Relaxed structures: NbNi9Si2

In NbNi9Si2, one Ni atom in 36 (site 1 of 4) was replaced by Pd or Ag. All runs used one cell of 48 atoms, in which the atoms and the lattice relaxed.

NbNi9Si2 (P4/mmm), relaxed in r2SCAN:
{"group": "P4/mmm", "cell": {"a": 3.543, "c": 10.477}, "sites": [["Nb", "1a", 0, 0, 0], ["Ni", "1c", 0.5, 0.5, 0], ["Ni", "2e", 0, 0.5, 0.5], ["Ni", "2h", 0.5, 0.5, 0.338], ["Ni", "4i", 0, 0.5, 0.1761], ["Si", "2g", 0, 0, 0.3409]]}

NbNi9Si2 (P4/mmm), relaxed in PBEsol:
{"group": "P4/mmm", "cell": {"a": 3.534, "c": 10.471}, "sites": [["Nb", "1a", 0, 0, 0], ["Ni", "1c", 0.5, 0.5, 0], ["Ni", "2e", 0, 0.5, 0.5], ["Ni", "2h", 0.5, 0.5, 0.3376], ["Ni", "4i", 0, 0.5, 0.1753], ["Si", "2g", 0, 0, 0.3407]]}

Pd substituting for Ni (site 1 of 4) in NbNi9Si2 (P4/mmm), 1 in 36, relaxed in r2SCAN:
{"group": "I4/mmm", "cell": {"a": 7.128, "c": 20.913}, "sites": [["Nb", "8h", 0.2444, 0.2444, 0], ["Ni", "2a", 0, 0, 0], ["Ni", "4c", 0, 0.5, 0], ["Ni", "4e", 0, 0, 0.1694], ["Ni", "4e", 0, 0, 0.331], ["Ni", "8g", 0, 0.5, 0.1698], ["Ni", "16n", 0, 0.2495, 0.0886], ["Ni", "16n", 0, 0.2496, 0.2499], ["Ni", "16n", 0, 0.2537, 0.4107], ["Pd", "2b", 0, 0, 0.5], ["Si", "16m", 0.2495, 0.2495, 0.3292]]}

Pd substituting for Ni (site 1 of 4) in NbNi9Si2 (P4/mmm), 1 in 36, relaxed in PBEsol:
{"group": "I4/mmm", "cell": {"a": 7.106, "c": 20.909}, "sites": [["Nb", "8h", 0.2445, 0.2445, 0], ["Ni", "2a", 0, 0, 0], ["Ni", "4c", 0, 0.5, 0], ["Ni", "4e", 0, 0, 0.1691], ["Ni", "4e", 0, 0, 0.3312], ["Ni", "8g", 0, 0.5, 0.1695], ["Ni", "16n", 0, 0.2495, 0.0882], ["Ni", "16n", 0, 0.2496, 0.2499], ["Ni", "16n", 0, 0.2536, 0.4112], ["Pd", "2b", 0, 0, 0.5], ["Si", "16m", 0.2495, 0.2495, 0.3293]]}

Ag substituting for Ni (site 1 of 4) in NbNi9Si2 (P4/mmm), 1 in 36, relaxed in r2SCAN:
{"group": "I4/mmm", "cell": {"a": 7.169, "c": 20.765}, "sites": [["Ag", "2b", 0, 0, 0.5], ["Nb", "8h", 0.2408, 0.2408, 0], ["Ni", "2a", 0, 0, 0], ["Ni", "4c", 0, 0.5, 0], ["Ni", "4e", 0, 0, 0.1696], ["Ni", "4e", 0, 0, 0.3313], ["Ni", "8g", 0, 0.5, 0.1699], ["Ni", "16n", 0, 0.2496, 0.25], ["Ni", "16n", 0, 0.2497, 0.089], ["Ni", "16n", 0, 0.2548, 0.4107], ["Si", "16m", 0.2492, 0.2492, 0.3288]]}

Ag substituting for Ni (site 1 of 4) in NbNi9Si2 (P4/mmm), 1 in 36, relaxed in PBEsol:
{"group": "I4/mmm", "cell": {"a": 7.142, "c": 20.783}, "sites": [["Ag", "2b", 0, 0, 0.5], ["Nb", "8h", 0.241, 0.241, 0], ["Ni", "2a", 0, 0, 0], ["Ni", "4c", 0, 0.5, 0], ["Ni", "4e", 0, 0, 0.1693], ["Ni", "4e", 0, 0, 0.3315], ["Ni", "8g", 0, 0.5, 0.1696], ["Ni", "16n", 0, 0.2496, 0.25], ["Ni", "16n", 0, 0.2497, 0.0886], ["Ni", "16n", 0, 0.2546, 0.4112], ["Si", "16m", 0.2492, 0.2492, 0.3289]]}
